Relaxed structures from a DFT study of Mg on W's site in WO3 (P21/c)

They can include metastable forms and reference structures, such as a clean host or a free molecule. Learned potentials proposed many of the starting structures, and made any amorphous part.

A periodic cell (1 Mg, 48 O and 15 W atoms, charge -3, net moment 1 μB), relaxed in HSE06:
64
Lattice="0 -10.3897 0 10.5708 0 0.0118 5.0934 -5.1948 7.7434" pbc="T T T"
O 3.984 -6.767 0.012
O 2.474 -10.675 1.689
O 7.67 -10.582 1.745
O 10.205 -10.273 1.696
O 5.043 -10.201 1.729
W 6.541 -9.199 1.658
O 2.427 -5.384 1.71
O 5.064 -4.986 1.699
O 10.324 -4.997 1.707
W 1.267 -4.004 1.652
W 6.542 -3.867 1.673
O 7.709 -5.313 1.753
Mg 1.259 -9.115 1.865
O 8.022 -7.983 2.135
O 5.496 -7.591 2.138
O 8.031 -2.738 2.109
O 5.415 -2.402 2.092
W 3.785 -11.716 2.185
W 9.316 -11.697 2.2
O 2.866 -7.928 2.169
O 10.651 -7.519 2.152
W 3.97 -6.588 2.208
W 9.189 -6.58 2.201
O 2.774 -2.859 2.182
O 10.75 -2.455 2.165
O 6.493 -9.387 3.84
O 6.451 -4.164 3.839
O 3.844 -11.401 3.927
O 9.216 -11.413 3.946
O 11.772 -9.435 3.92
O 3.926 -6.193 3.934
O 9.132 -6.217 3.93
O 11.774 -4.219 3.854
O 4.902 -13.209 5.526
W 6.454 -9.016 5.542
O 10.219 -13.21 5.607
O 7.624 -12.782 5.577
O 12.878 -12.816 5.574
W 11.728 -8.988 5.578
O 4.924 -8.026 5.587
O 10.185 -7.997 5.579
O 7.586 -7.626 5.575
O 12.89 -7.607 5.565
W 11.745 -3.822 5.553
W 6.447 -14.11 5.921
O 7.93 -5.035 5.926
W 9.147 -11.601 6.048
W 14.408 -11.597 6.035
O 5.354 -10.608 6.013
O 7.955 -10.221 6.001
O 13.247 -10.22 6.031
W 9.123 -6.409 6.024
W 14.423 -6.416 6.047
O 5.334 -5.402 6.047
O 10.618 -5.397 6.023
O 13.223 -5.038 6.017
O 10.643 -10.593 6.065
O 6.424 -13.942 7.631
O 11.69 -14.041 7.678
O 14.33 -11.977 7.739
O 6.417 -8.833 7.678
O 11.696 -8.79 7.666
O 9.041 -6.775 7.726
O 14.342 -6.817 7.741

A periodic cell (1 Mg, 48 O and 15 W atoms, charge -4), relaxed in HSE06:
64
Lattice="0 -10.3897 0 10.5708 0 0.0118 5.0934 -5.1948 7.7434" pbc="T T T"
O 3.975 -6.778 0.013
O 9.244 -6.788 0.01
O 6.593 -3.629 0.013
O 3.97 -1.61 0.008
O 9.273 -1.616 0.011
O 2.48 -10.679 1.668
O 7.677 -10.566 1.746
O 10.214 -10.262 1.68
O 5.051 -10.184 1.728
W 6.545 -9.183 1.67
Mg 1.27 -9.115 1.708
O 2.43 -5.376 1.705
O 5.061 -5.005 1.748
O 10.337 -4.989 1.718
W 1.273 -3.986 1.668
O 7.74 -5.323 1.753
W 6.547 -3.891 1.789
O 2.851 -7.938 2.137
O 10.667 -7.524 2.129
O 8.048 -2.71 2.135
O 5.401 -2.379 2.11
W 3.795 -11.708 2.197
W 9.326 -11.683 2.205
O 8.027 -7.977 2.157
O 5.491 -7.589 2.16
W 3.951 -6.598 2.209
W 9.21 -6.581 2.212
O 2.773 -2.857 2.212
O 10.761 -2.445 2.185
O 9.239 -11.367 3.945
O 3.832 -11.349 3.93
O 6.5 -9.392 3.85
O 11.787 -9.406 3.938
O 3.872 -6.215 3.931
O 9.167 -6.224 3.939
O 11.78 -4.228 3.864
O 6.512 -4.126 3.864
O 4.86 -13.163 5.503
O 7.638 -12.746 5.516
O 10.215 -13.216 5.606
O 12.866 -12.809 5.581
W 6.458 -9.006 5.55
W 11.73 -9.011 5.609
O 4.925 -8.028 5.586
O 10.191 -8.013 5.611
O 7.594 -7.622 5.578
O 12.889 -7.611 5.622
W 11.742 -3.819 5.561
W 6.438 -14.129 5.697
W 9.121 -11.613 6.048
O 5.355 -10.589 6.04
O 7.951 -10.209 6.024
O 5.324 -5.424 5.971
O 10.649 -5.404 6.049
O 7.978 -5.052 5.969
O 13.231 -5.024 6.037
W 14.426 -11.607 6.05
O 10.627 -10.604 6.075
O 13.232 -10.235 6.061
W 9.138 -6.405 6.053
W 14.415 -6.418 6.055
O 6.416 -13.992 7.465
O 11.695 -14.016 7.691
O 6.422 -8.808 7.692

A periodic cell (1 Mg, 48 O and 15 W atoms), relaxed in HSE06:
64
Lattice="0 -10.3897 0 10.5708 0 0.0118 5.0934 -5.1948 7.7434" pbc="T T T"
O 1.057 -9.252 0.04
O 9.221 -1.617 0.03
O 9.558 -6.757 0.1
O 4.031 -6.671 0.051
O 4.281 -1.55 0.075
O 10.271 -9.513 0.366
O 10.357 -10.219 1.604
O 7.792 -5.441 1.602
O 7.663 -10.566 1.73
W 6.532 -8.934 1.719
W 6.661 -4.096 1.686
W 1.208 -3.756 1.697
O 4.972 -10.154 1.838
O 2.489 -5.202 1.761
O 5.123 -4.995 1.812
O 10.385 -4.946 1.895
O 2.752 -2.459 1.925
Mg 1.337 -9.026 2.029
O 2.928 -7.965 2.02
O 8.114 -7.98 2.037
O 5.482 -7.526 2.141
O 10.711 -2.331 2.142
W 4.226 -11.809 2.244
W 9.051 -11.685 2.163
W 3.792 -6.465 2.185
O 8.107 -2.824 2.159
W 9.358 -6.555 2.27
O 10.777 -7.516 2.412
O 5.605 -2.466 2.367
O 6.602 -9.258 3.832
O 11.958 -3.968 3.84
O 3.889 -11.482 3.93
O 9.114 -11.375 3.88
O 11.998 -9.624 3.915
O 3.761 -6.242 3.914
O 6.714 -4.284 3.888
O 9.048 -6.235 3.961
W 6.459 -8.955 5.55
O 5.052 -13.24 5.635
O 10.27 -13.12 5.56
W 11.88 -9.356 5.619
O 4.961 -7.985 5.561
O 10.338 -8.006 5.593
O 12.9 -7.681 5.635
W 6.553 -4.182 5.627
W 11.754 -3.74 5.557
O 7.624 -12.89 5.794
O 12.979 -12.806 5.798
O 7.681 -7.618 5.751
O 5.321 -5.503 5.822
O 5.414 -10.577 5.926
O 10.673 -5.346 5.88
O 10.618 -10.605 5.985
O 7.953 -10.208 6.031
W 4.072 -11.791 6.102
W 8.96 -11.686 6.077
O 13.336 -10.279 6.146
W 9.345 -6.591 6.069
W 14.227 -6.503 6.054
O 8.023 -5.08 6.145
O 13.224 -5.023 6.06
O 11.59 -14.015 7.729
O 6.304 -8.82 7.707
O 11.696 -8.833 7.749

A periodic cell (1 Mg, 48 O and 15 W atoms, charge +2), relaxed in DD-RSH-CAM:
64
Lattice="0 -10.3897 0 10.5708 0 0.0118 5.0934 -5.1948 7.7434" pbc="T T T"
O 6.638 -3.518 0.019
O 4.287 -1.496 0.048
O 9.181 -1.48 0.036
O 9.626 -6.795 0.079
O 1.081 -9.169 0.258
O 10.602 -9.72 0.525
O 7.828 -5.399 1.497
O 5.134 -5.086 1.599
W 6.619 -4.14 1.636
O 10.492 -10.058 1.698
W 6.505 -8.954 1.697
W 1.196 -3.752 1.678
O 7.76 -10.549 1.79
O 2.507 -5.148 1.838
O 5.051 -10.229 1.867
O 10.405 -4.927 1.891
O 2.712 -2.398 1.886
O 2.964 -7.931 1.996
O 8.088 -7.94 1.996
O 5.458 -7.56 2.019
O 10.674 -2.242 1.975
W 4.217 -11.848 2.243
W 8.968 -11.821 2.199
W 9.302 -6.549 2.24
W 3.8 -6.424 2.163
O 8.033 -2.89 2.282
O 10.714 -7.535 2.359
O 5.518 -2.594 2.364
Mg 12.045 -8.796 2.557
O 6.645 -4.497 3.728
O 6.564 -9.172 3.819
O 11.88 -3.843 3.814
O 3.885 -11.524 3.914
O 9.182 -11.423 3.864
O 3.853 -6.261 3.878
O 9.016 -6.233 3.91
O 11.926 -9.757 4.098
W 6.542 -4.185 5.405
W 6.475 -8.93 5.53
W 11.757 -3.72 5.537
O 5.204 -13.159 5.643
O 7.705 -13.002 5.584
O 10.378 -12.986 5.644
O 10.431 -7.9 5.615
O 5.071 -7.841 5.627
O 13.019 -7.799 5.642
O 7.771 -7.687 5.75
O 13.097 -12.914 5.804
W 11.839 -9.41 5.786
O 10.538 -5.224 5.815
O 5.286 -10.467 5.889
O 7.836 -10.311 5.92
O 5.221 -5.322 5.878
O 13.114 -5.127 5.922
W 8.915 -11.72 6.046
W 14.208 -6.524 6.038
W 4.095 -11.791 6.1
W 9.356 -6.574 6.063
O 7.854 -5.124 6.132
O 10.484 -10.502 6.154
O 13.228 -10.406 6.271
O 11.641 -14.112 7.723
O 8.928 -11.906 7.744
O 6.357 -8.879 7.708

A periodic cell (1 Mg, 48 O and 15 W atoms, charge +1, net moment 1 μB), relaxed in DD-RSH-CAM:
64
Lattice="0 -10.3897 0 10.5708 0 0.0118 5.0934 -5.1948 7.7434" pbc="T T T"
O 3.921 -6.66 0.026
O 9.219 -1.495 0.026
O 9.606 -6.771 0.083
O 4.297 -1.509 0.051
O 1.021 -9.276 0.204
O 10.406 -9.675 0.449
O 7.835 -5.396 1.526
W 6.643 -4.12 1.645
O 10.36 -10.12 1.72
W 6.51 -8.938 1.707
O 5.156 -5.069 1.738
W 1.191 -3.749 1.689
O 7.696 -10.555 1.79
O 2.52 -5.156 1.843
O 5.018 -10.209 1.861
O 10.412 -4.946 1.901
O 2.734 -2.412 1.895
O 2.894 -7.925 1.994
O 8.078 -7.941 2.012
O 10.69 -2.309 2.024
O 5.435 -7.57 2.052
W 4.226 -11.84 2.245
W 9.007 -11.733 2.169
W 3.771 -6.448 2.179
O 8.068 -2.832 2.16
Mg 11.932 -8.951 2.283
W 9.321 -6.545 2.263
O 10.724 -7.515 2.392
O 5.558 -2.547 2.353
O 6.564 -9.184 3.832
O 6.723 -4.37 3.786
O 11.909 -3.876 3.834
O 3.898 -11.529 3.92
O 9.162 -11.433 3.861
O 3.816 -6.301 3.902
O 9.017 -6.226 3.936
O 11.99 -9.646 4.019
W 6.488 -8.937 5.546
W 6.554 -4.174 5.481
O 10.346 -13.039 5.637
O 5.045 -7.893 5.639
O 10.401 -7.93 5.606
W 11.775 -3.725 5.551
O 5.167 -13.183 5.653
O 7.688 -12.961 5.696
W 11.857 -9.381 5.71
O 12.981 -7.75 5.677
O 13.062 -12.877 5.81
O 7.747 -7.668 5.76
O 5.267 -5.381 5.811
O 10.596 -5.268 5.84
O 5.334 -10.504 5.899
O 7.887 -10.279 5.938
O 10.54 -10.541 6.043
W 14.225 -6.52 6.036
O 13.166 -5.085 5.96
W 4.092 -11.782 6.105
W 8.946 -11.71 6.065
W 9.356 -6.568 6.066
O 7.918 -5.115 6.135
O 13.269 -10.361 6.207
O 11.628 -14.089 7.731
O 6.356 -8.885 7.715
O 11.679 -8.791 7.741

A periodic cell (1 Mg, 48 O and 15 W atoms, net moment 2 μB), relaxed in DD-RSH-CAM:
64
Lattice="0 -10.3897 0 10.5708 0 0.0118 5.0934 -5.1948 7.7434" pbc="T T T"
O 3.769 -6.825 0.03
O 4 -1.493 0.042
O 0.949 -8.957 0.137
O 9.354 -6.729 0.075
O 10.575 -9.486 0.607
O 5.049 -5.095 1.476
W 6.432 -4.005 1.601
W 6.623 -9.094 1.696
O 7.736 -5.257 1.726
W 1.303 -3.914 1.683
O 2.65 -10.499 1.819
O 5.352 -10.356 1.819
O 8.135 -10.377 1.825
O 2.465 -5.282 1.839
O 10.371 -4.945 1.828
O 10.709 -2.222 1.941
O 5.425 -7.675 1.979
O 7.994 -7.829 2.134
O 2.723 -2.719 2.138
O 5.399 -2.537 2.063
W 3.873 -11.676 2.226
O 2.802 -7.852 2.245
W 3.927 -6.572 2.183
W 9.081 -11.891 2.265
O 10.618 -7.584 2.322
W 9.256 -6.499 2.271
O 7.969 -2.804 2.277
Mg 11.995 -9.054 2.388
O 6.373 -4.29 3.72
O 6.53 -9.273 3.845
O 11.705 -3.996 3.844
O 4.058 -6.223 3.873
O 3.93 -11.494 3.954
O 9.249 -11.547 3.959
O 9.073 -6.157 3.968
O 11.54 -9.67 4.084
W 6.445 -3.902 5.378
O 7.656 -13.001 5.525
O 12.977 -7.773 5.466
W 6.487 -9.022 5.551
W 11.767 -3.809 5.557
O 5.037 -13.196 5.681
O 13.007 -12.927 5.675
W 11.711 -9.022 5.674
O 4.994 -7.968 5.666
O 10.28 -7.898 5.666
O 7.686 -7.71 5.67
O 10.31 -13.128 5.761
O 13.105 -5.197 5.848
O 7.825 -10.372 5.919
O 5.274 -10.527 5.987
W 14.396 -6.469 6.039
O 5.228 -5.346 6.007
O 10.504 -5.282 5.997
W 9.107 -11.649 6.107
W 14.431 -11.61 6.117
O 13.154 -10.353 6.073
W 9.113 -6.391 6.093
O 7.763 -5.122 6.059
O 10.461 -10.52 6.251
O 11.819 -14.156 7.725
O 6.451 -8.906 7.712
O 11.781 -8.754 7.666
O 14.239 -6.727 7.742

A periodic cell (1 Mg, 48 O and 15 W atoms, charge -1, net moment 1 μB), relaxed in DD-RSH-CAM:
64
Lattice="0 -10.3897 0 10.5708 0 0.0118 5.0934 -5.1948 7.7434" pbc="T T T"
O 4.07 -1.516 0.005
O 9.341 -6.655 0.066
O 10.308 -9.51 0.539
O 10.425 -10.225 1.595
O 5.058 -5.028 1.592
W 6.462 -3.935 1.593
O 2.664 -10.522 1.729
W 6.618 -9.136 1.665
O 7.734 -5.217 1.729
W 1.315 -3.958 1.657
O 7.892 -10.452 1.76
O 5.245 -10.27 1.818
O 2.477 -5.314 1.769
O 10.375 -4.953 1.823
Mg 11.922 -9.062 2.115
O 2.809 -7.862 2.092
O 8.005 -7.843 2.081
O 5.453 -7.621 2.061
O 2.755 -2.75 2.088
O 8.016 -2.718 2.145
O 5.445 -2.452 2.056
O 10.724 -2.376 2.058
W 9.187 -11.819 2.191
W 3.863 -11.681 2.207
W 3.959 -6.595 2.182
O 10.627 -7.517 2.284
W 9.234 -6.5 2.25
O 6.569 -9.262 3.839
O 6.439 -4.175 3.753
O 3.9 -11.51 3.943
O 9.242 -11.446 3.886
O 3.976 -6.242 3.89
O 11.826 -4.069 3.85
O 11.748 -9.497 3.978
O 9.038 -6.157 3.958
W 6.489 -3.867 5.426
W 6.491 -9.005 5.537
O 13.003 -7.696 5.546
O 10.341 -13.1 5.631
O 7.71 -12.951 5.58
W 11.751 -8.977 5.602
O 5.02 -7.95 5.621
O 10.3 -7.882 5.586
W 11.788 -3.798 5.551
O 13.033 -12.904 5.685
O 7.698 -7.682 5.682
O 5.099 -13.183 5.789
O 5.311 -10.528 5.941
O 7.881 -10.331 5.938
O 13.179 -5.134 5.944
O 13.197 -10.302 6.049
W 14.435 -6.423 6.043
O 5.32 -5.345 5.982
O 10.552 -5.282 5.95
W 9.148 -11.61 6.058
W 14.437 -11.585 6.102
O 10.54 -10.498 6.09
W 9.138 -6.385 6.063
O 7.831 -5.069 6.112
O 11.724 -8.766 7.637
O 11.723 -14.096 7.691
O 9.04 -11.953 7.741
O 6.428 -8.901 7.686
O 14.338 -6.762 7.736

A periodic cell (1 Mg, 48 O and 15 W atoms, charge -2), relaxed in DD-RSH-CAM:
64
Lattice="0 -10.3897 0 10.5708 0 0.0118 5.0934 -5.1948 7.7434" pbc="T T T"
O 3.817 -6.722 0.091
W 1.306 -3.897 1.642
O 2.68 -10.525 1.684
O 5.327 -10.314 1.706
W 6.635 -9.098 1.659
O 7.797 -5.158 1.676
O 5.099 -5.063 1.716
O 10.375 -4.888 1.712
O 2.446 -5.299 1.834
O 8.066 -10.337 1.871
Mg 1.287 -9.09 1.905
O 5.476 -2.441 1.886
O 5.399 -7.682 1.972
O 10.631 -7.46 2.013
O 8.075 -2.62 2.006
O 10.78 -2.26 1.988
W 3.894 -11.681 2.1
O 7.968 -7.769 2.086
W 9.24 -6.458 2.146
W 6.459 -3.985 2.055
O 2.788 -2.753 2.092
O 2.761 -7.916 2.245
W 3.872 -6.626 2.181
W 9.227 -11.741 2.342
O 10.416 -9.989 2.883
O 3.992 -11.493 3.83
O 11.468 -9.794 3.841
O 6.486 -9.283 3.812
O 6.501 -4.065 3.799
O 11.666 -4.018 3.818
O 3.979 -6.284 3.878
O 9.176 -6.168 3.87
O 9.097 -11.824 4.062
W 6.481 -9.016 5.516
O 10.224 -7.976 5.488
O 12.933 -7.721 5.515
W 11.747 -3.814 5.533
O 4.899 -13.191 5.615
O 12.917 -12.871 5.576
O 7.648 -7.677 5.563
O 4.963 -8.014 5.678
O 10.242 -13.222 5.839
O 7.58 -12.922 5.757
O 13.16 -10.311 5.755
W 11.675 -9.014 5.791
O 5.288 -5.433 5.838
O 13.164 -5.117 5.83
O 5.295 -10.553 5.94
O 7.863 -10.324 5.905
O 7.888 -5.111 5.924
W 6.363 -14.215 5.962
W 14.408 -11.589 5.975
W 14.383 -6.465 6.007
W 9.133 -6.399 5.974
O 10.603 -5.374 5.959
W 9.075 -11.678 6.122
O 10.483 -10.62 6.093
O 11.682 -8.901 7.521
O 6.251 -14.202 7.669
O 11.863 -14.131 7.687
O 14.296 -11.814 7.684
O 6.5 -8.878 7.669
O 9.09 -6.751 7.663
O 14.378 -6.558 7.726

A periodic cell (1 Mg, 48 O and 15 W atoms, charge -3, net moment 1 μB), relaxed in DD-RSH-CAM:
64
Lattice="0 -10.3897 0 10.5708 0 0.0118 5.0934 -5.1948 7.7434" pbc="T T T"
O 2.531 -10.612 1.75
W 6.545 -9.201 1.659
O 5.109 -5.024 1.734
W 1.266 -4.007 1.653
W 6.545 -3.871 1.667
O 7.715 -10.53 1.804
O 10.252 -10.311 1.755
O 5.095 -10.245 1.77
O 2.468 -5.332 1.768
O 7.748 -5.264 1.809
O 10.368 -5.039 1.751
Mg 1.263 -9.11 1.87
O 7.987 -2.689 2.049
O 5.377 -2.445 2.048
O 2.826 -7.873 2.106
O 7.973 -7.928 2.082
O 5.451 -7.633 2.088
O 10.597 -7.565 2.104
O 2.727 -2.804 2.125
O 10.7 -2.497 2.113
W 3.792 -11.715 2.188
W 9.312 -11.703 2.202
W 3.967 -6.587 2.203
W 9.184 -6.583 2.2
O 6.485 -9.313 3.845
O 6.452 -4.095 3.843
O 3.855 -11.474 3.926
O 9.214 -11.489 3.942
O 11.757 -9.353 3.92
O 3.933 -6.266 3.929
O 9.138 -6.29 3.928
O 11.767 -4.145 3.859
W 6.458 -9.015 5.545
O 4.952 -13.169 5.577
O 12.924 -12.867 5.628
O 7.67 -12.84 5.634
W 11.728 -8.983 5.581
O 4.967 -7.989 5.638
O 10.227 -7.955 5.633
O 7.629 -7.676 5.631
O 12.933 -7.656 5.617
W 11.749 -3.821 5.556
O 10.266 -13.169 5.657
W 6.453 -14.125 5.939
O 7.91 -10.274 5.945
O 7.884 -5.086 5.868
W 9.143 -11.599 6.043
W 14.403 -11.593 6.033
O 5.309 -10.568 5.969
O 10.596 -10.553 6.014
O 13.201 -10.269 5.974
W 9.115 -6.401 6.022
W 14.42 -6.414 6.044
O 5.289 -5.364 6.001
O 10.57 -5.354 5.975
O 13.178 -5.089 5.961
O 6.435 -14.021 7.639
O 11.692 -14.116 7.681
O 9.082 -11.891 7.747
O 14.332 -11.904 7.734
O 6.414 -8.907 7.681
O 11.7 -8.864 7.666
O 9.039 -6.697 7.722
O 14.344 -6.742 7.737

A periodic cell (1 Mg, 48 O and 15 W atoms, charge -4), relaxed in DD-RSH-CAM:
64
Lattice="0 -10.3897 0 10.5708 0 0.0118 5.0934 -5.1948 7.7434" pbc="T T T"
O 3.985 -6.708 0.008
O 6.592 -3.694 0.023
O 2.537 -10.615 1.718
O 10.26 -10.301 1.738
W 6.549 -9.186 1.671
Mg 1.27 -9.106 1.7
W 1.274 -3.989 1.668
O 7.72 -10.515 1.807
O 5.1 -10.228 1.773
O 2.469 -5.329 1.762
O 7.78 -5.275 1.808
O 5.101 -5.039 1.794
O 10.382 -5.033 1.761
W 6.548 -3.89 1.788
O 2.816 -7.886 2.064
O 7.978 -7.924 2.108
O 5.446 -7.632 2.112
O 10.61 -7.569 2.081
O 8.005 -2.666 2.084
O 10.712 -2.489 2.136
O 5.365 -2.417 2.065
W 3.801 -11.707 2.197
W 9.319 -11.689 2.207
W 3.949 -6.594 2.203
W 9.199 -6.581 2.21
O 2.726 -2.803 2.162
O 3.838 -11.417 3.928
O 9.241 -11.441 3.942
O 6.491 -9.32 3.857
O 11.773 -9.328 3.945
O 3.869 -6.3 3.928
O 9.181 -6.3 3.938
O 11.772 -4.156 3.87
O 6.506 -4.071 3.861
O 4.903 -13.126 5.555
O 12.908 -12.858 5.634
O 7.684 -12.796 5.56
W 6.462 -9.006 5.556
W 11.732 -9.01 5.615
O 4.967 -7.991 5.637
O 7.633 -7.669 5.632
W 11.747 -3.82 5.567
W 6.447 -14.133 5.692
O 10.26 -13.176 5.655
O 10.232 -7.978 5.668
O 12.93 -7.662 5.677
O 5.276 -5.385 5.919
O 7.94 -5.099 5.905
W 9.119 -11.611 6.047
O 10.586 -10.566 6.026
O 5.31 -10.55 5.997
O 7.91 -10.256 5.973
O 13.19 -10.283 6.005
W 9.133 -6.402 6.05
O 10.606 -5.365 6.003
O 13.186 -5.075 5.985
W 14.422 -11.605 6.051
W 14.412 -6.415 6.052
O 6.435 -14.065 7.453
O 11.696 -14.089 7.695
O 6.418 -8.876 7.697
O 9.059 -6.727 7.747
O 14.339 -11.911 7.752
O 14.374 -6.736 7.75

A periodic cell (1 Mg, 48 O and 15 W atoms), relaxed in DD-RSH-CAM:
64
Lattice="0 -10.3897 0 10.5708 0 0.0118 5.0934 -5.1948 7.7434" pbc="T T T"
O 4.032 -6.59 0.042
O 6.578 -3.703 0.007
O 9.211 -1.568 0.022
O 1.061 -9.308 0.054
O 9.556 -6.706 0.1
O 4.296 -1.524 0.062
O 10.29 -9.563 0.388
O 10.369 -10.24 1.598
O 7.838 -5.388 1.639
W 6.53 -8.925 1.721
W 6.66 -4.095 1.684
W 1.212 -3.748 1.703
O 7.687 -10.531 1.779
O 2.539 -5.145 1.825
O 4.994 -10.192 1.867
O 2.872 -7.902 1.949
O 5.17 -5.043 1.864
O 10.44 -4.976 1.931
O 2.728 -2.412 1.902
Mg 1.323 -9.012 2.011
O 8.066 -7.931 2.016
O 5.431 -7.571 2.097
O 8.071 -2.783 2.112
O 10.686 -2.362 2.092
W 4.223 -11.819 2.245
W 9.044 -11.676 2.153
W 3.78 -6.455 2.187
W 9.356 -6.545 2.275
O 5.569 -2.503 2.331
O 10.718 -7.564 2.385
O 6.576 -9.202 3.841
O 3.902 -11.539 3.926
O 9.134 -11.434 3.863
O 12.001 -9.567 3.903
O 3.762 -6.322 3.912
O 6.713 -4.232 3.907
O 11.942 -3.906 3.857
O 9.054 -6.259 3.958
O 10.324 -13.076 5.62
W 11.866 -9.357 5.598
W 6.476 -8.95 5.555
O 10.389 -7.957 5.608
O 5.021 -7.931 5.622
W 6.544 -4.181 5.629
W 11.77 -3.735 5.568
O 5.109 -13.186 5.686
O 12.95 -7.734 5.675
O 7.684 -12.942 5.84
O 13.03 -12.864 5.833
O 7.734 -7.673 5.778
O 5.271 -5.444 5.788
O 10.572 -10.558 5.924
O 5.357 -10.524 5.908
O 10.626 -5.3 5.861
O 7.905 -10.267 5.962
O 13.179 -5.076 6.007
W 4.078 -11.778 6.113
W 8.965 -11.696 6.078
O 13.279 -10.337 6.105
W 9.356 -6.579 6.074
W 14.228 -6.515 6.052
O 7.973 -5.14 6.117
O 11.601 -14.067 7.743
O 6.333 -8.874 7.725

A periodic cell (48 O and 16 W atoms), relaxed in HSE06:
64
Lattice="0 -10.3897 0 10.5708 0 0.0118 5.0934 -5.1948 7.7434" pbc="T T T"
O 3.92 -6.765 0.052
O 9.414 -6.763 0.065
O 4.115 -1.573 0.061
O 9.198 -1.574 0.056
O 2.497 -10.563 1.703
O 10.359 -10.239 1.745
W 1.286 -9.231 1.672
W 6.402 -8.996 1.704
O 7.779 -5.36 1.728
O 2.415 -5.308 1.744
O 5.065 -5.04 1.749
W 6.566 -4.037 1.685
W 11.687 -3.8 1.712
O 7.712 -10.487 1.755
O 5.069 -10.215 1.821
O 10.351 -5.024 1.831
O 8.037 -7.941 2.063
O 5.385 -7.562 2.142
O 2.758 -2.765 2.071
O 10.673 -2.369 2.149
W 3.977 -11.812 2.211
W 9.023 -11.646 2.209
O 2.736 -7.96 2.162
O 10.739 -7.658 2.209
W 9.265 -6.617 2.221
W 3.736 -6.452 2.204
O 8.019 -2.753 2.164
O 5.455 -2.452 2.2
O 6.552 -9.259 3.845
O 3.848 -11.492 3.919
O 9.068 -11.371 3.927
O 11.834 -9.472 3.857
O 9.144 -6.306 3.933
O 3.778 -6.174 3.922
O 6.54 -4.265 3.856
O 11.834 -4.072 3.855
O 5.001 -13.199 5.621
O 10.223 -13.13 5.576
O 7.591 -12.846 5.645
W 11.795 -9.31 5.589
W 6.415 -8.948 5.556
O 10.291 -8.01 5.63
O 4.941 -7.927 5.57
O 12.875 -7.654 5.643
W 6.51 -4.114 5.589
W 11.7 -3.753 5.566
O 12.921 -12.799 5.718
O 7.64 -7.608 5.709
O 5.341 -10.547 5.939
O 10.576 -10.609 5.982
O 13.271 -10.259 6.035
O 5.292 -5.408 5.984
O 10.631 -5.361 5.959
O 7.987 -5.066 6.019
W 3.994 -11.77 6.069
W 8.917 -11.676 6.081
O 7.909 -10.194 6.074
W 9.281 -6.576 6.073
W 14.202 -6.484 6.085
O 13.198 -4.999 6.078
O 6.404 -14.063 7.71
O 11.563 -13.998 7.717
O 11.687 -8.88 7.722
O 6.28 -8.803 7.715

A periodic cell (48 O and 16 W atoms), relaxed in DD-RSH-CAM:
64
Lattice="0 -10.3897 0 10.5708 0 0.0118 5.0934 -5.1948 7.7434" pbc="T T T"
O 3.925 -6.679 0.042
O 4.095 -1.51 0.045
O 9.205 -1.49 0.045
O 9.393 -6.701 0.051
W 1.296 -9.232 1.672
W 6.413 -9.017 1.694
W 6.578 -4.041 1.687
W 1.129 -3.822 1.691
O 2.554 -10.506 1.762
O 7.781 -10.426 1.819
O 5.134 -10.266 1.83
O 10.423 -10.29 1.787
O 2.486 -5.253 1.809
O 7.84 -5.302 1.799
O 5.127 -5.09 1.794
O 10.416 -5.073 1.843
O 8.006 -7.886 2.041
O 2.719 -2.709 2.045
O 2.703 -7.909 2.095
O 10.705 -7.696 2.134
O 5.355 -7.61 2.075
O 7.979 -2.695 2.096
O 5.417 -2.493 2.126
O 10.637 -2.422 2.081
W 3.969 -11.824 2.202
W 9.042 -11.65 2.202
W 9.265 -6.625 2.217
W 3.758 -6.459 2.2
O 6.523 -9.2 3.845
O 3.889 -11.545 3.905
O 9.097 -11.462 3.915
O 11.829 -9.389 3.858
O 9.188 -6.367 3.921
O 3.807 -6.267 3.913
O 6.534 -4.179 3.854
O 11.805 -4.013 3.857
O 10.286 -13.083 5.644
W 11.79 -9.297 5.579
W 6.435 -8.944 5.552
O 5.005 -7.878 5.638
W 6.505 -4.101 5.577
W 11.721 -3.748 5.563
O 5.062 -13.141 5.675
O 7.657 -12.903 5.692
O 12.982 -12.857 5.729
O 10.354 -7.955 5.691
O 7.699 -7.668 5.723
O 12.941 -7.711 5.692
O 10.534 -10.554 5.925
O 5.293 -10.495 5.917
O 5.247 -5.352 5.925
O 10.578 -5.308 5.934
O 7.867 -10.254 5.989
O 13.219 -10.318 5.97
O 7.933 -5.126 5.951
O 13.154 -5.059 5.996
W 4 -11.748 6.067
W 8.935 -11.68 6.074
W 9.287 -6.557 6.07
W 14.218 -6.488 6.078
O 6.416 -14.144 7.71
O 11.611 -14.065 7.72
O 11.701 -8.967 7.726
O 6.324 -8.871 7.718

A periodic cell (1 Mg, 48 O and 15 W atoms, net moment 2 μB), relaxed in HSE06:
64
Lattice="0 -10.3897 0 10.5708 0 0.0118 5.0934 -5.1948 7.7434" pbc="T T T"
O 3.768 -6.887 0.045
O 3.994 -1.577 0.045
O 9.157 -1.595 0.013
O 0.92 -8.863 0.133
O 9.337 -6.784 0.081
O 10.515 -9.407 0.572
O 5.001 -5.048 1.459
W 6.425 -3.997 1.6
W 6.622 -9.084 1.691
O 7.703 -5.296 1.674
W 1.301 -3.912 1.674
O 2.598 -10.548 1.757
O 8.103 -10.411 1.778
O 5.304 -10.315 1.758
O 2.419 -5.342 1.789
O 10.334 -4.915 1.771
O 5.468 -7.626 2.019
O 10.749 -2.198 1.978
O 5.443 -2.494 2.123
W 3.869 -11.677 2.22
O 8.026 -7.863 2.196
W 3.921 -6.572 2.198
O 2.761 -2.772 2.186
W 9.089 -11.894 2.266
O 2.86 -7.919 2.34
W 9.257 -6.491 2.273
O 8.015 -2.852 2.318
Mg 11.986 -9.079 2.372
O 10.656 -7.554 2.35
O 6.39 -4.35 3.721
O 6.534 -9.352 3.829
O 11.707 -4.073 3.832
O 4.047 -6.147 3.888
O 9.244 -11.493 3.964
O 3.921 -11.424 3.954
O 9.082 -6.085 3.974
O 11.565 -9.731 4.08
O 12.936 -7.724 5.434
W 6.444 -3.908 5.379
O 7.611 -12.952 5.497
W 6.485 -9.028 5.54
O 4.985 -13.241 5.641
O 12.961 -12.872 5.612
O 4.947 -8.016 5.612
O 10.23 -7.943 5.614
O 7.638 -7.655 5.603
W 11.764 -3.814 5.552
O 10.26 -13.173 5.715
W 11.707 -9.022 5.666
O 13.158 -5.144 5.907
O 5.325 -10.572 6.027
O 7.875 -10.321 5.965
W 14.405 -6.477 6.046
O 5.288 -5.399 6.047
O 10.558 -5.33 6.049
W 9.115 -11.656 6.118
W 14.431 -11.612 6.117
O 13.197 -10.3 6.117
W 9.115 -6.397 6.096
O 7.813 -5.067 6.115
O 10.512 -10.564 6.288
O 11.83 -14.077 7.711
O 6.463 -8.843 7.696
O 11.761 -8.688 7.664
